Relaxed structures: SnSiO4

In SnSiO4, every Si atom was replaced by C or Ge. Each began in the structure of SnSiO4, and the atoms and the lattice relaxed within its symmetry.

SnGeO4 (C2/m), unstable to distortion according to a learned potential, relaxed in PBEsol:
{"group": "C2/m", "cell": {"a": 12.398, "b": 6.0, "c": 8.219, "beta": 126.65}, "sites": [["Ge", "4i", 0.1736, 0, 0.1422], ["O", "2a", 0, 0, 0], ["O", "2c", 0, 0, 0.5], ["O", "4i", 0.2373, 0, 0.001], ["O", "8j", 0.2322, 0.2365, 0.298], ["Sn", "4i", 0.1867, 0, 0.7263]]}

SnGeO4 (C2/m), held on the lattice of SnSiO4, relaxed in PBEsol:
{"group": "C2/m", "cell": {"a": 12.125, "b": 5.805, "c": 8.132, "beta": 126.41}, "sites": [["Ge", "4i", 0.1757, 0, 0.15], ["O", "2a", 0, 0, 0], ["O", "2c", 0, 0, 0.5], ["O", "4i", 0.2466, 0, 0.014], ["O", "8j", 0.2311, 0.2404, 0.3069], ["Sn", "4i", 0.1868, 0, 0.7318]]}
